Relaxed structures: KSn2I5

In KSn2I5, one Sn atom in 8 was replaced by In or Pb. All runs used one cell of 32 atoms, in which the atoms and the lattice relaxed.

KSn2I5 (Fmmm), relaxed in AM05 (SIESTA) (doubtful: the cell's symmetry or starting geometry may have kept it from a lower structure):
{"group": "Fmmm", "cell": {"a": 12.536, "b": 12.54, "c": 15.764}, "sites": [["I", "8e", 0.25, 0.25, 0], ["I", "16m", 0, 0.1573, 0.365], ["I", "16n", 0.1573, 0, 0.135], ["K", "8f", 0.25, 0.25, 0.25], ["Sn", "8g", 0.1688, 0, 0.5], ["Sn", "8h", 0, 0.1688, 0]]}

In substituting for Sn in KSn2I5 (Fmmm), 1 in 8, relaxed in r2SCAN (our DFT code) (doubtful: the cells may differ in a second way, such as a distortion that only some of them made, so their differences needn't come from the stated change):
{"group": "Amm2", "cell": {"a": 12.746, "b": 15.716, "c": 12.844}, "sites": [["I", "4c", 0.2439, 0, 0.5087], ["I", "4c", 0.2502, 0, 0.0101], ["I", "4d", 0, 0.1376, 0.0903], ["I", "4d", 0, 0.139, 0.4096], ["I", "4e", 0.5, 0.1377, 0.9044], ["I", "4e", 0.5, 0.1382, 0.5835], ["I", "8f", 0.1625, 0.1383, 0.7588], ["I", "8f", 0.3439, 0.1347, 0.2603], ["In", "2b", 0.5, 0, 0.4162], ["K", "8f", 0.25, 0.2483, 0.5026], ["Sn", "2a", 0, 0, 0.5636], ["Sn", "2a", 0, 0, 0.9287], ["Sn", "2b", 0.5, 0, 0.057], ["Sn", "4c", 0.1812, 0, 0.237], ["Sn", "4c", 0.3199, 0, 0.7303]]}

In substituting for Sn in KSn2I5 (Fmmm), 1 in 8, relaxed in PBEsol (our DFT code) (doubtful: the cells may differ in a second way, such as a distortion that only some of them made, so their differences needn't come from the stated change):
{"group": "Amm2", "cell": {"a": 12.32, "b": 15.226, "c": 12.294}, "sites": [["I", "4c", 0.246, 0, 0.5046], ["I", "4c", 0.2501, 0, 0.0035], ["I", "4d", 0, 0.1376, 0.0929], ["I", "4d", 0, 0.1386, 0.4057], ["I", "4e", 0.5, 0.1377, 0.9051], ["I", "4e", 0.5, 0.1383, 0.596], ["I", "8f", 0.1577, 0.1397, 0.7548], ["I", "8f", 0.346, 0.1358, 0.2536], ["In", "2b", 0.5, 0, 0.4109], ["K", "8f", 0.2504, 0.2493, 0.5017], ["Sn", "2a", 0, 0, 0.5801], ["Sn", "2a", 0, 0, 0.9092], ["Sn", "2b", 0.5, 0, 0.0803], ["Sn", "4c", 0.1644, 0, 0.2418], ["Sn", "4c", 0.3344, 0, 0.7399]]}

In substituting for Sn in KSn2I5 (Fmmm), 1 in 8, relaxed in HSE06 (our DFT code) (doubtful: the cells may differ in a second way, such as a distortion that only some of them made, so their differences needn't come from the stated change):
{"group": "Amm2", "cell": {"a": 12.749, "b": 15.907, "c": 12.843}, "sites": [["I", "4c", 0.2434, 0, 0.509], ["I", "4c", 0.25, 0, 0.0106], ["I", "4d", 0, 0.1349, 0.0913], ["I", "4d", 0, 0.1364, 0.4108], ["I", "4e", 0.5, 0.1351, 0.9044], ["I", "4e", 0.5, 0.1359, 0.581], ["I", "8f", 0.1624, 0.1355, 0.7588], ["I", "8f", 0.3439, 0.1319, 0.2607], ["In", "2b", 0.5, 0, 0.4161], ["K", "8f", 0.2494, 0.2477, 0.5008], ["Sn", "2a", 0, 0, 0.5654], ["Sn", "2a", 0, 0, 0.929], ["Sn", "2b", 0.5, 0, 0.0578], ["Sn", "4c", 0.1805, 0, 0.2376], ["Sn", "4c", 0.3204, 0, 0.7306]]}

In substituting for Sn in KSn2I5 (Fmmm), 1 in 8, relaxed in AM05 (SIESTA) (doubtful: the cells may differ in a second way, such as a distortion that only some of them made, so their differences needn't come from the stated change):
{"group": "Amm2", "cell": {"a": 12.587, "b": 15.668, "c": 12.628}, "sites": [["I", "4c", 0.2447, 0, 0.508], ["I", "4c", 0.2517, 0, 0.0072], ["I", "4d", 0, 0.1343, 0.0909], ["I", "4d", 0, 0.1361, 0.4055], ["I", "4e", 0.5, 0.1348, 0.5937], ["I", "4e", 0.5, 0.1354, 0.905], ["I", "8f", 0.1583, 0.1359, 0.759], ["I", "8f", 0.3444, 0.1333, 0.2574], ["In", "2b", 0.5, 0, 0.409], ["K", "8f", 0.2498, 0.2492, 0.5015], ["Sn", "2a", 0, 0, 0.5732], ["Sn", "2a", 0, 0, 0.9084], ["Sn", "2b", 0.5, 0, 0.0726], ["Sn", "4c", 0.1675, 0, 0.237], ["Sn", "4c", 0.3316, 0, 0.7352]]}

Pb substituting for Sn in KSn2I5 (Fmmm), 1 in 8, relaxed in r2SCAN (our DFT code) (doubtful: the cells may differ in a second way, such as a distortion that only some of them made, so their differences needn't come from the stated change):
{"group": "Amm2", "cell": {"a": 12.701, "b": 15.789, "c": 12.92}, "sites": [["I", "4c", 0.2469, 0, 0.5093], ["I", "4c", 0.2502, 0, 0.0104], ["I", "4d", 0, 0.1373, 0.0891], ["I", "4d", 0, 0.1383, 0.41], ["I", "4e", 0.5, 0.1377, 0.9076], ["I", "4e", 0.5, 0.1388, 0.5868], ["I", "8f", 0.1622, 0.1365, 0.7589], ["I", "8f", 0.3397, 0.1358, 0.2597], ["K", "8f", 0.2507, 0.2487, 0.503], ["Pb", "2b", 0.5, 0, 0.4117], ["Sn", "2a", 0, 0, 0.5624], ["Sn", "2a", 0, 0, 0.9265], ["Sn", "2b", 0.5, 0, 0.0579], ["Sn", "4c", 0.1784, 0, 0.2339], ["Sn", "4c", 0.3224, 0, 0.7305]]}

Pb substituting for Sn in KSn2I5 (Fmmm), 1 in 8, relaxed in PBEsol (our DFT code) (doubtful: the cells may differ in a second way, such as a distortion that only some of them made, so their differences needn't come from the stated change):
{"group": "Amm2", "cell": {"a": 12.303, "b": 15.307, "c": 12.365}, "sites": [["I", "4c", 0.2479, 0, 0.5054], ["I", "4c", 0.2505, 0, 0.005], ["I", "4d", 0, 0.1371, 0.0933], ["I", "4d", 0, 0.1382, 0.4071], ["I", "4e", 0.5, 0.1382, 0.5954], ["I", "4e", 0.5, 0.1385, 0.9071], ["I", "8f", 0.1569, 0.1373, 0.7556], ["I", "8f", 0.3416, 0.1381, 0.2548], ["K", "8f", 0.2499, 0.2495, 0.5022], ["Pb", "2b", 0.5, 0, 0.4022], ["Sn", "2a", 0, 0, 0.5795], ["Sn", "2a", 0, 0, 0.9077], ["Sn", "2b", 0.5, 0, 0.0764], ["Sn", "4c", 0.163, 0, 0.2397], ["Sn", "4c", 0.3364, 0, 0.7389]]}

Pb substituting for Sn in KSn2I5 (Fmmm), 1 in 8, relaxed in HSE06 (our DFT code) (doubtful: the cells may differ in a second way, such as a distortion that only some of them made, so their differences needn't come from the stated change):
{"group": "Amm2", "cell": {"a": 12.682, "b": 15.976, "c": 12.943}, "sites": [["I", "4c", 0.2471, 0, 0.5098], ["I", "4c", 0.25, 0, 0.0111], ["I", "4d", 0, 0.1347, 0.0889], ["I", "4d", 0, 0.1357, 0.4105], ["I", "4e", 0.5, 0.1352, 0.9084], ["I", "4e", 0.5, 0.1364, 0.5865], ["I", "8f", 0.1624, 0.1335, 0.7593], ["I", "8f", 0.3392, 0.1331, 0.2597], ["K", "8f", 0.2509, 0.2484, 0.5018], ["Pb", "2b", 0.5, 0, 0.4122], ["Sn", "2a", 0, 0, 0.5633], ["Sn", "2a", 0, 0, 0.9255], ["Sn", "2b", 0.5, 0, 0.0591], ["Sn", "4c", 0.1769, 0, 0.2333], ["Sn", "4c", 0.3237, 0, 0.73]]}

Pb substituting for Sn in KSn2I5 (Fmmm), 1 in 8, relaxed in AM05 (SIESTA) (doubtful: the cells may differ in a second way, such as a distortion that only some of them made, so their differences needn't come from the stated change):
{"group": "Amm2", "cell": {"a": 12.561, "b": 15.73, "c": 12.733}, "sites": [["I", "4c", 0.2469, 0, 0.5094], ["I", "4c", 0.2519, 0, 0.0088], ["I", "4d", 0, 0.134, 0.0906], ["I", "4d", 0, 0.1357, 0.4064], ["I", "4e", 0.5, 0.1351, 0.5931], ["I", "4e", 0.5, 0.1359, 0.9066], ["I", "8f", 0.1579, 0.1338, 0.7601], ["I", "8f", 0.3404, 0.1347, 0.2589], ["K", "8f", 0.25, 0.2496, 0.5017], ["Pb", "2b", 0.5, 0, 0.4022], ["Sn", "2a", 0, 0, 0.5718], ["Sn", "2a", 0, 0, 0.9061], ["Sn", "2b", 0.5, 0, 0.0698], ["Sn", "4c", 0.1655, 0, 0.2343], ["Sn", "4c", 0.3338, 0, 0.7344]]}
